Relaxed structures: TaN

In TaN, one Ta atom in 18 was replaced by Cr, Lu or Re. All runs used one cell of 36 atoms, in which the atoms and the lattice relaxed.

TaN (P-6m2), relaxed in GAM (VASP):
{"group": "P-6m2", "cell": {"a": 2.939, "c": 2.905}, "sites": [["N", "1d", "1/3", "2/3", 0.5], ["Ta", "1a", 0, 0, 0]]}

Cr substituting for Ta in TaN (P-6m2), 1 in 18, relaxed in r2SCAN (our DFT code):
{"group": "R3m", "cell": {"a": 8.781, "c": 17.206}, "sites": [["Cr", "3a", 0, 0, 0.9999], ["N", "9b", 0.2212, 0.1106, 0.9179], ["N", "9b", 0.2216, 0.1108, 0.0819], ["N", "9b", 0.2217, 0.4434, 0.2508], ["N", "9b", 0.2219, 0.4438, 0.083], ["N", "9b", 0.2221, 0.1111, 0.2498], ["N", "9b", 0.2222, 0.4443, 0.4167], ["Ta", "3a", 0, 0, 0.1644], ["Ta", "3a", 0, 0, 0.3329], ["Ta", "3a", 0, 0, 0.5002], ["Ta", "3a", 0, 0, 0.6672], ["Ta", "3a", 0, 0, 0.8354], ["Ta", "18c", 0.0004, 0.3336, 0.8333], ["Ta", "18c", 0.003, 0.3352, 0.6667]]}

Cr substituting for Ta in TaN (P-6m2), 1 in 18, relaxed in PBEsol (our DFT code):
{"group": "R3m", "cell": {"a": 8.744, "c": 17.119}, "sites": [["Cr", "3a", 0, 0, 0.9999], ["N", "9b", 0.2207, 0.1103, 0.9179], ["N", "9b", 0.221, 0.1105, 0.0819], ["N", "9b", 0.2217, 0.4434, 0.2507], ["N", "9b", 0.2219, 0.111, 0.2498], ["N", "9b", 0.222, 0.444, 0.083], ["N", "9b", 0.2222, 0.4443, 0.4167], ["Ta", "3a", 0, 0, 0.1645], ["Ta", "3a", 0, 0, 0.3329], ["Ta", "3a", 0, 0, 0.5002], ["Ta", "3a", 0, 0, 0.6671], ["Ta", "3a", 0, 0, 0.8353], ["Ta", "18c", 0.0004, 0.3336, 0.8333], ["Ta", "18c", 0.003, 0.3354, 0.6667]]}

Cr substituting for Ta in TaN (P-6m2), 1 in 18, relaxed in GAM (VASP):
{"group": "R3m", "cell": {"a": 8.794, "c": 17.326}, "sites": [["Cr", "3a", 0, 0, 0.0001], ["N", "9b", 0.2218, 0.4435, 0.2507], ["N", "9b", 0.2218, 0.1109, 0.9177], ["N", "9b", 0.222, 0.4439, 0.0829], ["N", "9b", 0.222, 0.111, 0.2498], ["N", "9b", 0.2222, 0.1111, 0.0821], ["N", "9b", 0.2222, 0.1111, 0.7501], ["Ta", "3a", 0, 0, 0.1645], ["Ta", "3a", 0, 0, 0.3329], ["Ta", "3a", 0, 0, 0.5002], ["Ta", "3a", 0, 0, 0.6671], ["Ta", "3a", 0, 0, 0.8354], ["Ta", "18c", 0.0004, 0.3336, 0.8333], ["Ta", "18c", 0.0029, 0.3351, 0.6666]]}

Lu substituting for Ta in TaN (P-6m2), 1 in 18, relaxed in r2SCAN (our DFT code):
{"group": "R3m", "cell": {"a": 8.85, "c": 17.319}, "sites": [["Lu", "3a", 0, 0, 0.0001], ["N", "9b", 0.2191, 0.4382, 0.5806], ["N", "9b", 0.2191, 0.4383, 0.7528], ["N", "9b", 0.2218, 0.1109, 0.5832], ["N", "9b", 0.2218, 0.1109, 0.4164], ["N", "9b", 0.222, 0.444, 0.4167], ["N", "9b", 0.2221, 0.4442, 0.9169], ["Ta", "3a", 0, 0, 0.1669], ["Ta", "3a", 0, 0, 0.3332], ["Ta", "3a", 0, 0, 0.4998], ["Ta", "3a", 0, 0, 0.6667], ["Ta", "3a", 0, 0, 0.8334], ["Ta", "18c", 0.0008, 0.3336, 0.5], ["Ta", "18c", 0.0024, 0.3341, 0.3333]]}

Lu substituting for Ta in TaN (P-6m2), 1 in 18, relaxed in PBEsol (our DFT code):
{"group": "R3m", "cell": {"a": 8.811, "c": 17.229}, "sites": [["Lu", "3a", 0, 0, 0.0001], ["N", "9b", 0.219, 0.438, 0.5807], ["N", "9b", 0.2191, 0.4381, 0.7527], ["N", "9b", 0.2217, 0.1109, 0.5832], ["N", "9b", 0.2218, 0.1109, 0.4165], ["N", "9b", 0.222, 0.444, 0.4168], ["N", "9b", 0.2221, 0.4442, 0.9168], ["Ta", "3a", 0, 0, 0.1668], ["Ta", "3a", 0, 0, 0.3332], ["Ta", "3a", 0, 0, 0.4998], ["Ta", "3a", 0, 0, 0.6667], ["Ta", "3a", 0, 0, 0.8335], ["Ta", "18c", 0.0008, 0.3335, 0.5], ["Ta", "18c", 0.0022, 0.3342, "1/3"]]}

Lu substituting for Ta in TaN (P-6m2), 1 in 18, relaxed in GAM (VASP):
{"group": "R3m", "cell": {"a": 8.869, "c": 17.474}, "sites": [["Lu", "3a", 0, 0, 0.0003], ["N", "9b", 0.2186, 0.4373, 0.7533], ["N", "9b", 0.2188, 0.4375, 0.5802], ["N", "9b", 0.2215, 0.1107, 0.583], ["N", "9b", 0.2218, 0.1109, 0.4163], ["N", "9b", 0.222, 0.444, 0.917], ["N", "9b", 0.2221, 0.4443, 0.4168], ["Ta", "3a", 0, 0, 0.1674], ["Ta", "3a", 0, 0, 0.3333], ["Ta", "3a", 0, 0, 0.4996], ["Ta", "3a", 0, 0, 0.6666], ["Ta", "3a", 0, 0, 0.833], ["Ta", "18c", 0.001, 0.3338, 0.5], ["Ta", "18c", 0.0034, 0.3344, 0.3333]]}

Lu substituting for Ta in TaN (P-6m2), 1 in 18, relaxed in r2SCAN+rVV10 (our DFT code):
{"group": "R3m", "cell": {"a": 8.83, "c": 17.289}, "sites": [["Lu", "3a", 0, 0, 0.0001], ["N", "9b", 0.2191, 0.4383, 0.5807], ["N", "9b", 0.2192, 0.4384, 0.7528], ["N", "9b", 0.2218, 0.1109, 0.5832], ["N", "9b", 0.2219, 0.1109, 0.4164], ["N", "9b", 0.222, 0.444, 0.4167], ["N", "9b", 0.2221, 0.4442, 0.9169], ["Ta", "3a", 0, 0, 0.1668], ["Ta", "3a", 0, 0, 0.3332], ["Ta", "3a", 0, 0, 0.4998], ["Ta", "3a", 0, 0, 0.6667], ["Ta", "3a", 0, 0, 0.8334], ["Ta", "18c", 0.0008, 0.3336, 0.5], ["Ta", "18c", 0.0023, 0.3341, 0.3333]]}

Lu substituting for Ta in TaN (P-6m2), 1 in 18, relaxed in HSE06 (our DFT code):
{"group": "R3m", "cell": {"a": 8.828, "c": 17.272}, "sites": [["Lu", "3a", 0, 0, 0.0001], ["N", "9b", 0.2189, 0.4379, 0.5805], ["N", "9b", 0.219, 0.438, 0.7529], ["N", "9b", 0.2219, 0.4438, 0.4167], ["N", "9b", 0.2219, 0.111, 0.4164], ["N", "9b", 0.222, 0.111, 0.5832], ["N", "9b", 0.2221, 0.4442, 0.9169], ["Ta", "3a", 0, 0, 0.1669], ["Ta", "3a", 0, 0, 0.3333], ["Ta", "3a", 0, 0, 0.4998], ["Ta", "3a", 0, 0, 0.6667], ["Ta", "3a", 0, 0, 0.8333], ["Ta", "18c", 0.0008, 0.3336, 0.5], ["Ta", "18c", 0.0025, 0.3343, 0.3333]]}

Re substituting for Ta in TaN (P-6m2), 1 in 18, relaxed in r2SCAN (our DFT code):
{"group": "R3m", "cell": {"a": 8.798, "c": 17.261}, "sites": [["N", "9b", 0.2215, 0.443, 0.2508], ["N", "9b", 0.2217, 0.1108, 0.917], ["N", "9b", 0.2217, 0.1109, 0.2499], ["N", "9b", 0.222, 0.4439, 0.4163], ["N", "9b", 0.222, 0.111, 0.0827], ["N", "9b", 0.222, 0.4441, 0.0833], ["Re", "3a", 0, 0, 0.0001], ["Ta", "3a", 0, 0, 0.1662], ["Ta", "3a", 0, 0, 0.3334], ["Ta", "3a", 0, 0, 0.5005], ["Ta", "3a", 0, 0, 0.6667], ["Ta", "3a", 0, 0, 0.8334], ["Ta", "18c", 0.0001, 0.3329, 0.1666], ["Ta", "18c", 0.0017, 0.3348, 0.6667]]}

Re substituting for Ta in TaN (P-6m2), 1 in 18, relaxed in PBEsol (our DFT code):
{"group": "R3m", "cell": {"a": 8.763, "c": 17.172}, "sites": [["N", "9b", 0.2215, 0.443, 0.2508], ["N", "9b", 0.2216, 0.1108, 0.917], ["N", "9b", 0.2216, 0.1108, 0.2499], ["N", "9b", 0.2219, 0.1109, 0.0827], ["N", "9b", 0.222, 0.4439, 0.4164], ["N", "9b", 0.2221, 0.4442, 0.0833], ["Re", "3a", 0, 0, 0.0001], ["Ta", "3a", 0, 0, 0.1663], ["Ta", "3a", 0, 0, 0.3334], ["Ta", "3a", 0, 0, 0.5005], ["Ta", "3a", 0, 0, 0.6667], ["Ta", "3a", 0, 0, 0.8334], ["Ta", "18c", 0.0001, 0.3329, 0.1666], ["Ta", "18c", 0.0016, 0.3348, 0.6667]]}

Re substituting for Ta in TaN (P-6m2), 1 in 18, relaxed in GAM (VASP):
{"group": "R3m", "cell": {"a": 8.808, "c": 17.381}, "sites": [["N", "9b", 0.2215, 0.4431, 0.2509], ["N", "9b", 0.2217, 0.1108, 0.2498], ["N", "9b", 0.2219, 0.4438, 0.7494], ["N", "9b", 0.222, 0.4441, 0.4164], ["N", "9b", 0.2221, 0.4441, 0.0832], ["N", "9b", 0.2221, 0.4442, 0.5835], ["Re", "3a", 0, 0, 0.0003], ["Ta", "3a", 0, 0, 0.1661], ["Ta", "3a", 0, 0, "1/3"], ["Ta", "3a", 0, 0, 0.5005], ["Ta", "3a", 0, 0, 0.6668], ["Ta", "3a", 0, 0, 0.8336], ["Ta", "18c", 0.0002, 0.333, 0.1666], ["Ta", "18c", 0.0019, 0.3349, 0.6666]]}

Re substituting for Ta in TaN (P-6m2), 1 in 18, relaxed in r2SCAN+rVV10 (our DFT code):
{"group": "R3m", "cell": {"a": 8.779, "c": 17.232}, "sites": [["N", "9b", 0.2215, 0.443, 0.2508], ["N", "9b", 0.2216, 0.1108, 0.917], ["N", "9b", 0.2217, 0.1109, 0.2499], ["N", "9b", 0.222, 0.4439, 0.4163], ["N", "9b", 0.222, 0.111, 0.0827], ["N", "9b", 0.2221, 0.4441, 0.0833], ["Re", "3a", 0, 0, 0.0001], ["Ta", "3a", 0, 0, 0.1662], ["Ta", "3a", 0, 0, 0.3334], ["Ta", "3a", 0, 0, 0.5005], ["Ta", "3a", 0, 0, 0.6667], ["Ta", "3a", 0, 0, 0.8333], ["Ta", "18c", 0.0001, 0.3329, 0.1666], ["Ta", "18c", 0.0016, 0.3348, 0.6667]]}

Re substituting for Ta in TaN (P-6m2), 1 in 18, relaxed in HSE06 (our DFT code):
{"group": "R3m", "cell": {"a": 8.771, "c": 17.199}, "sites": [["N", "9b", 0.2213, 0.1106, 0.917], ["N", "9b", 0.2215, 0.4429, 0.2508], ["N", "9b", 0.2216, 0.1108, 0.0826], ["N", "9b", 0.2217, 0.1108, 0.2498], ["N", "9b", 0.222, 0.4439, 0.4164], ["N", "9b", 0.222, 0.4441, 0.0833], ["Re", "3a", 0, 0, 0], ["Ta", "3a", 0, 0, 0.1661], ["Ta", "3a", 0, 0, 0.3334], ["Ta", "3a", 0, 0, 0.5005], ["Ta", "3a", 0, 0, 0.6667], ["Ta", "3a", 0, 0, 0.8334], ["Ta", "18c", 0.0001, 0.3329, 0.1666], ["Ta", "18c", 0.0018, 0.3349, 0.6667]]}
